Magnetic moments of Eu2IrZn2Al9 (Cmcm)

The starting structure is that of Nd2Ir3Al9 (Cmcm), with Nd replaced by Eu, and the Ir on one of its sites replaced by Zn.

Method
VASP relaxed the atoms and the lattice in PBE+U, with PBE PAW potentials (Al, Zn, Eu, Ir), a 520 eV cutoff, Gaussian smearing of 0.1 eV, U = 6 eV on Eu f and 4×4×3 k-points along the computed cell's own vectors. The spins are collinear and spin–orbit coupling is left out, so no moment has an orbital part. An atom's moment is the part within a sphere round it, so the atoms' moments needn't add up to the cell's. In a test, a search of spin orders like the one below ended with antiparallel spins for three in four known antiferromagnets, and with parallel ones for seven in eight ferromagnets.

Computing times, on virtual CPUs of a shared server
Method | k-points | Work | Runs | Total CPU time
PBE+U (VASP) | 4×4×3 | 1 cell of 28 atoms, relaxed | 7 | 19 h
A total includes any relaxation, mostly from another method's geometry, and further runs for band edges, spin states, other properties or references, whose cells and meshes can differ.

The PBE+U formation energy is against the pure elements, each relaxed by the same method, and has no fitted corrections. In a test on known compounds, such values lay typically 0.05 eV per atom from measured enthalpies, and over 0.18 in one case of ten. It doesn't show whether the crystal is stable against other compounds.

Structure
The crystal is orthorhombic (Cmcm). Its 28-atom cell in POSCAR format:
Eu2IrZn2Al9
1.0
7.1032 -3.8195 0
7.1032 3.8195 0
0 0 9.5684
Al Zn Eu Ir
18 4 4 2
Direct
0.89 0.11 0.25
0.11 0.89 0.75
0.685 0.013 0.0808
0.315 0.987 0.9192
0.315 0.987 0.5808
0.987 0.315 0.4192
0.685 0.013 0.4192
0.013 0.685 0.5808
0.013 0.685 0.9192
0.987 0.315 0.0808
0.6679 0.3321 0.5597
0.3321 0.6679 0.4403
0.3321 0.6679 0.0597
0.6679 0.3321 0.9403
0.4639 0.3493 0.25
0.5361 0.6507 0.75
0.6507 0.5361 0.25
0.3493 0.4639 0.75
0.6814 0.6814 0
0.3186 0.3186 0
0.3186 0.3186 0.5
0.6814 0.6814 0.5
0.3577 0.9992 0.25
0.6423 0.0008 0.75
0.0008 0.6423 0.25
0.9992 0.3577 0.75
0 0 0
0 0 0.5

Spin moments in μB, in the same order of atoms:
PBE+U: 0.00 0.00 0.00 0.00 0.00 0.00 0.00 0.00 0.00 0.00 0.00 0.00 0.00 0.00 0.00 0.00 0.00 0.00 0.00 0.00 0.00 0.00 6.71 −6.71 −6.71 6.71 0.00 0.00

Results
Property | Method and value
Net spin moment of the 28-atom cell | PBE+U gives 0.00 μB
Formation energy | PBE+U gives −0.340 eV/atom
Volume | PBE+U gives 18.54 Å³ per atom

In PBE+U the state given has antiparallel spins that cancel, and no gap or one of under 0.1 eV. Its spins started with sizes of 7 μB on Eu. The crystal was first relaxed from a start with parallel spins, and two other patterns of signs were then tried at that geometry. The lower lay 4 meV per atom of Eu below the first state, so it was relaxed in its turn and is the one given. The first had parallel spins, with a net moment of 28.14 μB for this cell. So small a difference leaves the true order open. The relaxation kept the symmetry of the atoms and their starting spins. Any distortions of under 0.02 Å were then averaged out.